Crystal record: MnFeTe2 (P-4m2)

The starting structure is that of FeSe (P4/nmm), with half of the Fe replaced by Mn and Se replaced by Te in one ordered arrangement.

rev-vdW-DF2: plane-wave DFT (VASP), gave the structure

Computing times, on virtual CPUs of a shared server
Method | k-points | One run
rev-vdW-DF2 (VASP) | 10×10×5 | 2.3 min on 2 CPUs
One run is the wall time to compute the 4-atom cell from scratch, at fixed geometry with those k-points, plus any analysis of its bands, orbitals and charges, which differs between methods.

The density of states is a broadened average over interpolated bands, and can be 20% or more from the value at the Fermi level itself. The formation energy's elemental references include antiferromagnetic fcc Mn. The Fermi velocity is from interpolated bands, which at times puts it 10 to 20% too low. Bulk MnFeTe2 was computed with parallel spins. At its relaxed geometry under rev-vdW-DF2, the lower of two antiparallel starts ends about 30 meV per magnetic atom higher, and no other order was tried.

{"space_group": "P-4m2 (No. 115)", "abc_angstrom": [3.65, 3.65, 6.47], "angles": [90, 90, 90], "sites": [["Mn", "1b", 0.5, 0.5, 0], ["Fe", "1a", 0, 0, 0], ["Te", "2g", 0.5, 0, 0.2803]]}

At 0 K, local-orbital LDA in the program CP2K finds no imaginary vibration at the zone centre.

Property | rev-vdW-DF2
Formation energy (eV/atom) | −0.058
Spin moment per atom (μB) | 0.95
Volume per atom (Å³) | 21.55
Density of states at E_F (states/eV per atom) | 0.51
Mean Fermi velocity (10⁵ m/s) | 3.8

It has no band gap in rev-vdW-DF2, and the states at the Fermi level are mainly Mn d and Fe d.